Relaxed structures: TiSeS

In TiSeS, every Ti atom was replaced by V or Zr. Each began in the structure of TiSeS, and the atoms and the lattice relaxed within its symmetry.

TiSeS (P-4m2), relaxed in r2SCAN (VASP):
{"group": "P-4m2", "cell": {"a": 7.105, "c": 10.041}, "sites": [["S", "4j", 0, 0.2629, 0.1255], ["S", "4k", 0.2624, 0.5, 0.8794], ["Se", "4j", 0, 0.2553, 0.6258], ["Se", "4k", 0.2552, 0.5, 0.3727], ["Ti", "4j", 0, 0.2484, 0.3656], ["Ti", "4k", 0.249, 0.5, 0.1172]]}

TiSeS (P-4m2), relaxed in PBEsol (VASP):
{"group": "P-4m2", "cell": {"a": 6.935, "c": 9.898}, "sites": [["S", "4j", 0, 0.2559, 0.123], ["S", "4k", 0.2569, 0.5, 0.8765], ["Se", "4j", 0, 0.2635, 0.6256], ["Se", "4k", 0.2622, 0.5, 0.3746], ["Ti", "4j", 0, 0.2484, 0.3631], ["Ti", "4k", 0.2488, 0.5, 0.1154]]}

ZrSeS (P-4m2), relaxed in r2SCAN (VASP):
{"group": "P-4m2", "cell": {"a": 7.542, "c": 10.647}, "sites": [["S", "4j", 0, 0.2659, 0.1287], ["S", "4k", 0.2646, 0.5, 0.8812], ["Se", "4j", 0, 0.2532, 0.6259], ["Se", "4k", 0.254, 0.5, 0.3735], ["Zr", "4j", 0, 0.2492, 0.3698], ["Zr", "4k", 0.2494, 0.5, 0.1203]]}

ZrSeS (P-4m2), relaxed in PBEsol (VASP):
{"group": "P-4m2", "cell": {"a": 7.404, "c": 10.46}, "sites": [["S", "4j", 0, 0.2612, 0.1267], ["S", "4k", 0.2605, 0.5, 0.8785], ["Se", "4j", 0, 0.2591, 0.6281], ["Se", "4k", 0.2593, 0.5, 0.3764], ["Zr", "4j", 0, 0.249, 0.3696], ["Zr", "4k", 0.2493, 0.5, 0.1203]]}

ZrSeS (P-4m2), held on the lattice of TiSeS, relaxed in r2SCAN (VASP):
{"group": "P-4m2", "cell": {"a": 7.105, "c": 10.038}, "sites": [["S", "4j", 0, 0.2462, 0.1188], ["S", "4k", 0.2478, 0.5, 0.8718], ["Se", "4j", 0, 0.2713, 0.6345], ["Se", "4k", 0.2694, 0.5, 0.3813], ["Zr", "4j", 0, 0.2482, 0.3694], ["Zr", "4k", 0.2482, 0.5, 0.1197]]}

ZrSeS (P-4m2), held on the lattice of TiSeS, relaxed in PBEsol (VASP):
{"group": "P-4m2", "cell": {"a": 6.935, "c": 9.899}, "sites": [["S", "4j", 0, 0.2374, 0.1167], ["S", "4k", 0.2406, 0.5, 0.8693], ["Se", "4j", 0, 0.2807, 0.6355], ["Se", "4k", 0.2772, 0.5, 0.3837], ["Zr", "4j", 0, 0.2475, 0.3682], ["Zr", "4k", 0.2477, 0.5, 0.1189]]}
